Relaxed structures: In3NP2

In In3NP2, a fraction x of the In atoms was replaced by Al. Every composition used one cell of 12 atoms with 6 of these sites, and the atoms and the lattice relaxed.

AlIn2NP2 (Pm), relaxed in PBEsol (Quantum ESPRESSO):
{"group": "Pm", "cell": {"a": 6.663, "b": 3.797, "c": 9.308, "beta": 91.27}, "sites": [["Al", "1a", 0.3394, 0, 0.718], ["Al", "1a", 0.6254, 0, 0.3015], ["In", "1a", 0.0327, 0, 0.9928], ["In", "1b", 0.2134, 0.5, 0.3433], ["In", "1b", 0.4818, 0.5, 0.0082], ["In", "1b", 0.824, 0.5, 0.636], ["N", "1a", 0.3448, 0, 0.9218], ["N", "1b", 0.5171, 0.5, 0.2449], ["P", "1a", 0.6137, 0, 0.5555], ["P", "1a", 0.9897, 0, 0.26], ["P", "1b", 0.1926, 0.5, 0.6141], ["P", "1b", 0.8252, 0.5, 0.904]]}

Al2InNP2 (Pm), relaxed in PBEsol (Quantum ESPRESSO):
{"group": "Pm", "cell": {"a": 6.426, "b": 3.707, "c": 9.146, "beta": 91.18}, "sites": [["Al", "1a", 0.0402, 0, 0.9825], ["Al", "1a", 0.3364, 0, 0.7157], ["Al", "1a", 0.6306, 0, 0.3061], ["Al", "1b", 0.8214, 0.5, 0.6512], ["In", "1b", 0.2029, 0.5, 0.3404], ["In", "1b", 0.4819, 0.5, 0.0102], ["N", "1a", 0.3227, 0, 0.9241], ["N", "1b", 0.5198, 0.5, 0.2498], ["P", "1a", 0.6384, 0, 0.5675], ["P", "1a", 0.989, 0, 0.2352], ["P", "1b", 0.1746, 0.5, 0.6122], ["P", "1b", 0.8422, 0.5, 0.9052]]}

Al5InN2P4 (Pm), relaxed in PBEsol (Quantum ESPRESSO):
{"group": "Pm", "cell": {"a": 6.341, "b": 3.67, "c": 8.997, "beta": 90.33}, "sites": [["Al", "1a", 0.0378, 0, 0.9916], ["Al", "1a", 0.3293, 0, 0.7106], ["Al", "1a", 0.626, 0, 0.3103], ["Al", "1b", 0.2125, 0.5, 0.331], ["Al", "1b", 0.8305, 0.5, 0.6492], ["In", "1b", 0.476, 0.5, 0.0079], ["N", "1a", 0.3185, 0, 0.9217], ["N", "1b", 0.4963, 0.5, 0.2541], ["P", "1a", 0.0057, 0, 0.2511], ["P", "1a", 0.6418, 0, 0.5714], ["P", "1b", 0.1818, 0.5, 0.5928], ["P", "1b", 0.8439, 0.5, 0.9083]]}

Al3NP2 (Pm), relaxed in PBEsol (Quantum ESPRESSO):
{"group": "Pm", "cell": {"a": 6.221, "b": 3.598, "c": 8.792, "beta": 91.53}, "sites": [["Al", "1a", 0.0375, 0, 0.991], ["Al", "1a", 0.3473, 0, 0.7216], ["Al", "1a", 0.6224, 0, 0.2937], ["Al", "1b", 0.2173, 0.5, 0.333], ["Al", "1b", 0.4637, 0.5, 0.0127], ["Al", "1b", 0.8303, 0.5, 0.6489], ["N", "1a", 0.339, 0, 0.9403], ["N", "1b", 0.4897, 0.5, 0.2306], ["P", "1a", 0.0044, 0, 0.2535], ["P", "1a", 0.6399, 0, 0.5597], ["P", "1b", 0.1884, 0.5, 0.6014], ["P", "1b", 0.8204, 0.5, 0.9136]]}
